Relaxed structures: Ni2CuAl

In Ni2CuAl, a fraction x of the Cu atoms was replaced by Ag. Every composition used one cell of 8 atoms with 2 of these sites, and the atoms and the lattice relaxed.

Ni2CuAl (Fmmm), relaxed in r2SCAN (our DFT code):
{"group": "Fmmm", "cell": {"a": 5.284, "b": 5.287, "c": 6.443}, "sites": [["Al", "4b", 0, 0, 0.5], ["Cu", "4a", 0, 0, 0], ["Ni", "8f", 0.25, 0.25, 0.25]]}

Ni2CuAl (Fmmm), relaxed in PBEsol (our DFT code):
{"group": "Fmmm", "cell": {"a": 5.24, "b": 5.244, "c": 6.516}, "sites": [["Al", "4b", 0, 0, 0.5], ["Cu", "4a", 0, 0, 0], ["Ni", "8f", 0.25, 0.25, 0.25]]}

Ni2CuAl (Fmmm), relaxed in r2SCAN-L (VASP):
{"group": "Fmmm", "cell": {"a": 5.293, "b": 5.295, "c": 6.517}, "sites": [["Al", "4b", 0, 0, 0.5], ["Cu", "4a", 0, 0, 0], ["Ni", "8f", 0.25, 0.25, 0.25]]}

Ni2CuAl (Fmmm), relaxed in HSE06 (our DFT code):
{"group": "Fmmm", "cell": {"a": 5.369, "b": 5.383, "c": 6.279}, "sites": [["Al", "4b", 0, 0, 0.5], ["Cu", "4a", 0, 0, 0], ["Ni", "8f", 0.25, 0.25, 0.25]]}

Ni2CuAl (Fmmm), relaxed in LDA (CP2K):
{"group": "Fmmm", "cell": {"a": 5.168, "b": 5.172, "c": 6.472}, "sites": [["Al", "4b", 0, 0, 0.5], ["Cu", "4a", 0, 0, 0], ["Ni", "8f", 0.25, 0.25, 0.25]]}

Ni4CuAgAl2 (Cmmm), relaxed in PBEsol (our DFT code):
{"group": "Cmmm", "cell": {"a": 5.348, "b": 6.609, "c": 5.398}, "sites": [["Ag", "2a", 0, 0, 0], ["Al", "2b", 0, 0.5, 0], ["Al", "2d", 0, 0, 0.5], ["Cu", "2c", 0, 0.5, 0.5], ["Ni", "8m", 0.25, 0.25, 0.2632]]}

Ni4CuAgAl2 (Cmmm), relaxed in r2SCAN-L (VASP):
{"group": "Cmmm", "cell": {"a": 5.413, "b": 6.597, "c": 5.466}, "sites": [["Ag", "2a", 0, 0, 0], ["Al", "2b", 0, 0.5, 0], ["Al", "2d", 0, 0, 0.5], ["Cu", "2c", 0, 0.5, 0.5], ["Ni", "8m", 0.25, 0.25, 0.2638]]}

Ni4CuAgAl2 (Cmmm), relaxed in HSE06 (our DFT code):
{"group": "Cmmm", "cell": {"a": 5.484, "b": 6.393, "c": 5.52}, "sites": [["Ag", "2a", 0, 0, 0], ["Al", "2b", 0, 0.5, 0], ["Al", "2d", 0, 0, 0.5], ["Cu", "2c", 0, 0.5, 0.5], ["Ni", "8m", 0.25, 0.25, 0.2636]]}

Ni4CuAgAl2 (Cmmm), relaxed in HISS (our DFT code):
{"group": "Cmmm", "cell": {"a": 5.492, "b": 6.306, "c": 5.526}, "sites": [["Ag", "2a", 0, 0, 0], ["Al", "2b", 0, 0.5, 0], ["Al", "2d", 0, 0, 0.5], ["Cu", "2c", 0, 0.5, 0.5], ["Ni", "8m", 0.25, 0.25, 0.2636]]}

Ni4CuAgAl2 (Cmmm), relaxed in LDA (CP2K):
{"group": "Cmmm", "cell": {"a": 5.289, "b": 6.545, "c": 5.343}, "sites": [["Ag", "2a", 0, 0, 0], ["Al", "2b", 0, 0.5, 0], ["Al", "2d", 0, 0, 0.5], ["Cu", "2c", 0, 0.5, 0.5], ["Ni", "8m", 0.25, 0.25, 0.2636]]}

Ni2AgAl (Fmmm), relaxed in r2SCAN (our DFT code):
{"group": "Fmmm", "cell": {"a": 5.504, "b": 5.509, "c": 6.725}, "sites": [["Ag", "4a", 0, 0, 0], ["Al", "4b", 0, 0, 0.5], ["Ni", "8f", 0.25, 0.25, 0.25]]}

Ni2AgAl (Fmmm), relaxed in PBEsol (our DFT code):
{"group": "Fmmm", "cell": {"a": 5.445, "b": 5.45, "c": 6.796}, "sites": [["Ag", "4a", 0, 0, 0], ["Al", "4b", 0, 0, 0.5], ["Ni", "8f", 0.25, 0.25, 0.25]]}

Ni2AgAl (Fmmm), relaxed in LDA (CP2K):
{"group": "Fmmm", "cell": {"a": 5.391, "b": 5.397, "c": 6.738}, "sites": [["Ag", "4a", 0, 0, 0], ["Al", "4b", 0, 0, 0.5], ["Ni", "8f", 0.25, 0.25, 0.25]]}
